Relaxed structures: Ba2PtSi

Films of Ba2PtSi with (010) faces were cut to different thicknesses. Each has the bulk's composition, and bare surfaces. Indices refer to the conventional cell of the ordered crystal (Amm2). The in-plane lattice was held at the bulk's, and all atoms relaxed.

Ba2PtSi (Amm2), relaxed in r2SCAN:
{"group": "Amm2", "cell": {"a": 4.512, "b": 5.13, "c": 10.849}, "sites": [["Ba", "2a", 0, 0, 0.0015], ["Ba", "2b", 0.5, 0, 0.7008], ["Pt", "2a", 0, 0, 0.3093], ["Si", "2b", 0.5, 0, 0.3848]]}

Ba2PtSi (Amm2), relaxed in PBEsol:
{"group": "Amm2", "cell": {"a": 4.452, "b": 5.027, "c": 10.734}, "sites": [["Ba", "2a", 0, 0, 0.0009], ["Ba", "2b", 0.5, 0, 0.7005], ["Pt", "2a", 0, 0, 0.3079], ["Si", "2b", 0.5, 0, 0.3871]]}

The (010) surface of Ba2PtSi (Amm2), 5.0 Å film, relaxed in r2SCAN:
8
Lattice="10.8496 0 0 0 4.512 0 0 0 15.5135" pbc="T T F"
Ba 1.534 2.256 5.824
Ba 6.285 0 6.312
Pt 3.326 0 7.434
Si 9.43 2.256 7.726
Si 4.005 2.256 7.788
Pt 8.751 0 8.079
Ba 0.861 0 9.201
Ba 6.959 2.256 9.689

The (010) surface of Ba2PtSi (Amm2), 5.0 Å film, relaxed in PBEsol:
8
Lattice="10.7339 0 0 0 4.4516 0 0 0 15.5135" pbc="T T F"
Ba 1.526 2.226 5.854
Ba 6.206 0 6.341
Pt 3.271 0 7.424
Si 9.353 2.226 7.702
Si 3.986 2.226 7.812
Pt 8.638 0 8.089
Ba 0.839 0 9.172
Ba 6.893 2.226 9.659

The (010) surface of Ba2PtSi (Amm2), 7.5 Å film, relaxed in r2SCAN:
12
Lattice="10.8496 0 0 0 4.512 0 0 0 18.0269" pbc="T T F"
Ba 5.8 0 6.331
Ba 2.05 2.256 6.489
Si 9.412 2.256 6.451
Pt 8.831 0 6.679
Pt 3.361 0 9.013
Ba 10.77 0 9.013
Si 4.16 2.256 9.013
Ba 7.523 2.256 9.013
Pt 8.831 0 11.348
Ba 2.05 2.256 11.537
Si 9.412 2.256 11.576
Ba 5.8 0 11.695

The (010) surface of Ba2PtSi (Amm2), 7.5 Å film, relaxed in PBEsol:
12
Lattice="10.7339 0 0 0 4.4516 0 0 0 18.0269" pbc="T T F"
Ba 5.681 0 6.502
Si 9.343 2.226 6.482
Ba 2.045 2.226 6.625
Pt 8.704 0 6.716
Pt 3.293 0 9.013
Ba 10.628 0 9.013
Si 4.225 2.226 9.013
Ba 7.479 2.226 9.013
Pt 8.704 0 11.311
Ba 2.045 2.226 11.402
Ba 5.681 0 11.525
Si 9.343 2.226 11.545

The (010) surface of Ba2PtSi (Amm2), 10.1 Å film, relaxed in r2SCAN:
16
Lattice="10.8496 0 0 0 4.512 0 0 0 20.5404" pbc="T T F"
Ba 5.915 0 6.283
Ba 1.913 2.256 6.296
Si 9.383 2.256 6.784
Pt 8.804 0 7.087
Pt 3.38 0 8.465
Si 4.207 2.256 8.572
Ba 10.815 0 9.255
Ba 7.581 2.256 9.363
Ba 2.156 2.256 11.178
Ba 5.391 0 11.285
Si 9.632 2.256 11.969
Pt 8.805 0 12.076
Pt 3.379 0 13.453
Si 3.959 2.256 13.756
Ba 7.338 2.256 14.244
Ba 0.49 0 14.257

The (010) surface of Ba2PtSi (Amm2), 10.1 Å film, relaxed in PBEsol:
16
Lattice="10.7339 0 0 0 4.4516 0 0 0 20.5404" pbc="T T F"
Ba 5.806 0 6.384
Ba 1.912 2.226 6.396
Si 9.323 2.226 6.841
Pt 8.668 0 7.15
Pt 3.322 0 8.49
Si 4.201 2.226 8.628
Ba 10.707 0 9.28
Ba 7.506 2.226 9.384
Ba 2.139 2.226 11.156
Ba 5.34 0 11.261
Si 9.568 2.226 11.912
Pt 8.689 0 12.05
Pt 3.301 0 13.39
Si 3.956 2.226 13.7
Ba 7.279 2.226 14.145
Ba 0.439 0 14.156
